Relaxed structures: VFeSb

In VFeSb, every Fe atom was replaced by Ru or Os. Each began in the structure of VFeSb, and the atoms and the lattice relaxed within its symmetry.

VFeSb (F-43m), relaxed in AM05 (Quantum ESPRESSO):
{"group": "F-43m", "cell": {"a": 5.712}, "sites": [["Fe", "4c", 0.25, 0.25, 0.25], ["Sb", "4b", 0, 0, 0.5], ["V", "4a", 0, 0, 0]]}

VRuSb (F-43m), relaxed in PBEsol (VASP):
{"group": "F-43m", "cell": {"a": 5.973}, "sites": [["Ru", "4c", 0.25, 0.25, 0.25], ["Sb", "4b", 0, 0, 0.5], ["V", "4a", 0, 0, 0]]}

VRuSb (F-43m), relaxed in AM05 (Quantum ESPRESSO):
{"group": "F-43m", "cell": {"a": 5.966}, "sites": [["Ru", "4c", 0.25, 0.25, 0.25], ["Sb", "4b", 0, 0, 0.5], ["V", "4a", 0, 0, 0]]}

VOsSb (F-43m), relaxed in AM05 (Quantum ESPRESSO):
{"group": "F-43m", "cell": {"a": 6.008}, "sites": [["Os", "4c", 0.25, 0.25, 0.25], ["Sb", "4b", 0, 0, 0.5], ["V", "4a", 0, 0, 0]]}

VRuSb (F-43m), held on the lattice of VFeSb, relaxed in PBEsol (VASP):
{"group": "F-43m", "cell": {"a": 5.722}, "sites": [["Ru", "4c", 0.25, 0.25, 0.25], ["Sb", "4b", 0, 0, 0.5], ["V", "4a", 0, 0, 0]]}

VRuSb (F-43m), held on the lattice of VFeSb, relaxed in AM05 (Quantum ESPRESSO):
{"group": "F-43m", "cell": {"a": 5.712}, "sites": [["Ru", "4c", 0.25, 0.25, 0.25], ["Sb", "4b", 0, 0, 0.5], ["V", "4a", 0, 0, 0]]}
